Relaxed structures: Sc2Ta2Al3

One point defect at a time was put into Sc2Ta2Al3: Ta-on-Al antisite; Al-on-Sc antisite; Ta-on-Sc antisite. The perfect cell has 28 atoms. Its lattice was held, and the atoms relaxed.

Sc2Ta2Al3 (Cmmm), relaxed in PBEsol (GPAW):
{"group": "Cmmm", "cell": {"a": 5.23, "b": 9.058, "c": 5.265}, "sites": [["Al", "2b", 0, 0.5, 0], ["Al", "4e", 0.25, 0.25, 0], ["Sc", "4j", 0, 0.3334, 0.5], ["Ta", "4k", 0, 0, 0.2613]]}

A neutral Ta-on-Al antisite in Sc2Ta2Al3 (Cmmm), 28-atom cell, relaxed in PBEsol (GPAW):
{"group": "Fmmm", "cell": {"a": 10.46, "b": 10.53, "c": 18.117}, "sites": [["Al", "4b", 0, 0, 0.5], ["Al", "8d", 0.25, 0, 0.25], ["Al", "16n", 0.1247, 0, 0.127], ["Al", "16n", 0.1254, 0, 0.3752], ["Sc", "16j", 0.25, 0.25, 0.1681], ["Sc", "16m", 0, 0.25, 0.0835], ["Ta", "4a", 0, 0, 0], ["Ta", "16m", 0, 0.1306, 0.2517], ["Ta", "16o", 0.2475, 0.128, 0]]}

A neutral Al-on-Sc antisite in Sc2Ta2Al3 (Cmmm), 28-atom cell, relaxed in PBEsol (GPAW):
{"group": "Fmm2", "cell": {"a": 10.46, "b": 10.53, "c": 18.117}, "sites": [["Al", "4a", 0, 0, 0.5825], ["Al", "8b", 0.25, 0.25, 0.25], ["Al", "8c", 0, 0.246, 0.9998], ["Al", "16e", 0.1251, 0.2499, 0.3751], ["Al", "16e", 0.1256, 0.2456, 0.1251], ["Sc", "4a", 0, 0, 0.0836], ["Sc", "4a", 0, 0, 0.4192], ["Sc", "4a", 0, 0, 0.9158], ["Sc", "8d", 0.2445, 0, 0.6658], ["Sc", "8d", 0.2489, 0, 0.3335], ["Ta", "8c", 0, 0.1191, 0.2499], ["Ta", "8c", 0, 0.1205, 0.7485], ["Ta", "16e", 0.248, 0.12, 0.5009]]}

A neutral Ta-on-Sc antisite in Sc2Ta2Al3 (Cmmm), 28-atom cell, relaxed in PBEsol (GPAW):
{"group": "Fmm2", "cell": {"a": 10.46, "b": 10.53, "c": 18.117}, "sites": [["Al", "8b", 0.25, 0.25, 0.2499], ["Al", "8c", 0, 0.2461, 0.5006], ["Al", "16e", 0.1242, 0.2465, 0.6246], ["Al", "16e", 0.125, 0.2497, 0.3752], ["Sc", "4a", 0, 0, 0.0834], ["Sc", "4a", 0, 0, 0.4173], ["Sc", "4a", 0, 0, 0.9168], ["Sc", "8d", 0.2489, 0, 0.666], ["Sc", "8d", 0.2499, 0, 0.8333], ["Ta", "4a", 0, 0, 0.5833], ["Ta", "8c", 0, 0.1192, 0.748], ["Ta", "8c", 0, 0.1194, 0.25], ["Ta", "16e", 0.2469, 0.1192, 0.501]]}
